Relaxed structures: NaAgSe

Biaxial strain was applied to NaAgSe in the (001) plane. Positive strain is tensile. Indices refer to the conventional cell of the ordered crystal (P4/nmm). The atoms and the rest of the lattice relaxed, so that the only stress is the imposed one.

NaAgSe (P4/nmm), relaxed in LDA (VASP):
{"group": "P4/nmm", "origin": 2, "cell": {"a": 4.131, "c": 7.094}, "sites": [["Ag", "2b", 0.25, 0.75, 0.5], ["Na", "2c", 0.25, 0.25, 0.8399], ["Se", "2c", 0.25, 0.25, 0.2492]]}

NaAgSe (P4/nmm), -1.5% biaxial strain in the (001) plane, relaxed in LDA (VASP):
{"group": "P4/nmm", "origin": 2, "cell": {"a": 4.069, "c": 7.193}, "sites": [["Ag", "2b", 0.25, 0.75, 0.5], ["Na", "2c", 0.25, 0.25, 0.842], ["Se", "2c", 0.25, 0.25, 0.2475]]}

NaAgSe (P4/nmm), -0.75% biaxial strain in the (001) plane, relaxed in LDA (VASP):
{"group": "P4/nmm", "origin": 2, "cell": {"a": 4.1, "c": 7.143}, "sites": [["Ag", "2b", 0.25, 0.75, 0.5], ["Na", "2c", 0.25, 0.25, 0.8409], ["Se", "2c", 0.25, 0.25, 0.2483]]}

NaAgSe (P4/nmm), +0.75% biaxial strain in the (001) plane, relaxed in LDA (VASP):
{"group": "P4/nmm", "origin": 2, "cell": {"a": 4.162, "c": 7.045}, "sites": [["Ag", "2b", 0.25, 0.75, 0.5], ["Na", "2c", 0.25, 0.25, 0.8389], ["Se", "2c", 0.25, 0.25, 0.2501]]}

NaAgSe (P4/nmm), +1.5% biaxial strain in the (001) plane, relaxed in LDA (VASP):
{"group": "P4/nmm", "origin": 2, "cell": {"a": 4.193, "c": 6.996}, "sites": [["Ag", "2b", 0.25, 0.75, 0.5], ["Na", "2c", 0.25, 0.25, 0.8379], ["Se", "2c", 0.25, 0.25, 0.251]]}

NaAgSe (P4/nmm), +1.5% biaxial strain in the (001) plane, other dimensions held, relaxed in LDA (VASP):
{"group": "P4/nmm", "origin": 2, "cell": {"a": 4.193, "c": 7.094}, "sites": [["Ag", "2b", 0.25, 0.75, 0.5], ["Na", "2c", 0.25, 0.25, 0.8384], ["Se", "2c", 0.25, 0.25, 0.2527]]}
